KAg3Cl4 (Pm-3m)

This crystal was derived from AgCl (Fm-3m) by replacing 25% of the Ag by K in an ordered pattern.

Structure relaxed by PBEsol in the program VASP. Also run on that structure: r2SCAN (VASP). Relaxed separately: the machine-learned potential PET-OMAD-S.

Computing times, on virtual CPUs of a shared server
Method | k-points | One run
PBEsol (VASP) | 5×5×5 | 32 s on 1 CPU
r2SCAN (VASP) | 5×5×5 | 2.3 min on 1 CPU
PET-OMAD-S | n/a | under 1 s on 1 CPU
One run is the wall time to compute the 8-atom cell from scratch, at fixed geometry with those k-points, plus any analysis of its bands, orbitals and charges, which differs between methods.

A machine-learned potential finds that this structure, once disturbed, distorts and gains at least 62 meV per atom.

The crystal is cubic (Pm-3m). Its primitive cell in extended XYZ format, in Å:
8
Lattice="5.6141 0 0 0 -5.6141 0 0 0 -5.6141" pbc="T T T"
Cl 2.807 -2.807 -2.807
Cl 2.807 0 0
Cl 0 -2.807 0
Cl 0 0 -2.807
K 0 0 0
Ag 0 -2.807 -2.807
Ag 2.807 0 -2.807
Ag 2.807 -2.807 0

At 0 K, PBEsol finds no imaginary vibration at the zone centre, though PET-OMAD-S finds it unstable, with imaginary vibration in a supercell of 64 atoms (down to 84i cm⁻¹).

Property | Method and value
Band gap (eV) | PBEsol gives 0.93, r2SCAN gives 1.62
Formation energy (eV/atom) | PBEsol gives −0.740, PET-OMAD-S gives −0.744
Volume per atom (Å³) | PBEsol gives 22.12, PET-OMAD-S gives 22.20
Mean static permittivity | PBEsol gives 21.8
Bulk modulus (GPa) | PBEsol gives 43, PET-OMAD-S gives 43
Harmonic-mean electron mass (m_e) | PBEsol gives 0.275

In PBEsol the gap is indirect; the valence edge is mainly Ag d and Cl p; the conduction edge is mainly Ag s and Cl s. In Quantum ESPRESSO, PBEsol gives a mean static permittivity of 19.8. PBE in the program Quantum ESPRESSO disagrees on the volume per atom, giving 23.90 Å³.